Orthorhombic TmSm2Fe2Si3 from first principles

The starting structure is that of Tm3Fe2Ge3 (Cmcm), with the Tm on one of its sites replaced by Sm, and Ge replaced by Si.

Method
VASP relaxed the atoms and the lattice in PBE, with PBE PAW potentials (Si, Fe_pv, Sm_3, Tm_3), a 520 eV cutoff, Gaussian smearing of 0.1 eV and 7×7×2 k-points along the computed cell's own vectors. The spins are collinear and spin–orbit coupling is left out, so no moment has an orbital part. An atom's moment is the part within a sphere round it, so the atoms' moments needn't add up to the cell's. In a test, a search of spin orders like the one below ended with antiparallel spins for three in four known antiferromagnets, and with parallel ones for seven in eight ferromagnets.

Computing times, on virtual CPUs of a shared Intel Xeon server
Method | k-points | Work | Runs | Total CPU time
PBE (VASP) | 7×7×2 | 1 cell of 16 atoms, relaxed | 5 | 5.1 h
A total includes any relaxation, mostly from another method's geometry, and further runs for band edges, spin states, other properties or references, whose cells and meshes can differ.

The 4f electrons of Sm are frozen in the core, as in Sm³⁺, so no computed moment includes theirs. By Hund's rules the free ion has 0.71 μB, from spin and orbit together, and a crystal's field can lower that. The 4f electrons of Tm are frozen in the core, as in Tm³⁺, so no computed moment includes theirs. By Hund's rules the free ion has 7 μB, from spin and orbit together, and a crystal's field can lower that. The PBE formation energy is against the pure elements, each relaxed by the same method, and has no fitted corrections. In a test on known compounds, such values lay typically 0.05 eV per atom from measured enthalpies, and over 0.18 in one case of ten. It doesn't show whether the crystal is stable against other compounds.

Structure
The crystal is orthorhombic (Cmcm). Its 16-atom cell in fractional coordinates:
a, b, c = 5.818, 5.818, 13.603 Å; α, β, γ = 90°, 90°, 138.95°
Si 0.3208 0.6792 0.75
Si 0.6792 0.3208 0.25
Si 0.6344 0.3656 0.5423
Si 0.3656 0.6344 0.4577
Si 0.3656 0.6344 0.0423
Si 0.6344 0.3656 0.9577
Fe 0.7813 0.2187 0.0822
Fe 0.2187 0.7813 0.9178
Fe 0.2187 0.7813 0.5822
Fe 0.7813 0.2187 0.4178
Sm 0.9243 0.0757 0.6125
Sm 0.0757 0.9243 0.3875
Sm 0.0757 0.9243 0.1125
Sm 0.9243 0.0757 0.8875
Tm 0.644 0.356 0.75
Tm 0.356 0.644 0.25

Spin moments in μB, without the 4f electrons of Sm and Tm, in the same order of atoms:
PBE: 0.00 0.00 0.00 0.00 0.00 0.00 0.00 0.00 0.00 0.00 0.00 0.00 0.00 0.00 0.00 0.00

Results
Property | Method and value
Net spin moment of the 16-atom cell, without the 4f electrons of Sm and Tm | PBE gives 0.00 μB
Formation energy | PBE gives −0.616 eV/atom
Volume | PBE gives 18.90 Å³ per atom

In PBE the state given has no atom with a moment of 0.1 μB or more, and no gap or one of under 0.1 eV. Its spins started with sizes of 3 μB on Fe. The crystal was first relaxed from a start with parallel spins, and two other patterns of signs were then tried at that geometry. The first state is the one given. The nearest other had antiparallel spins that cancel, and lay within 1 meV per atom of Fe of it, above or below. So small a difference leaves the true order open. The relaxation kept the symmetry of the atoms and their starting spins. Any distortions of under 0.02 Å were then averaged out.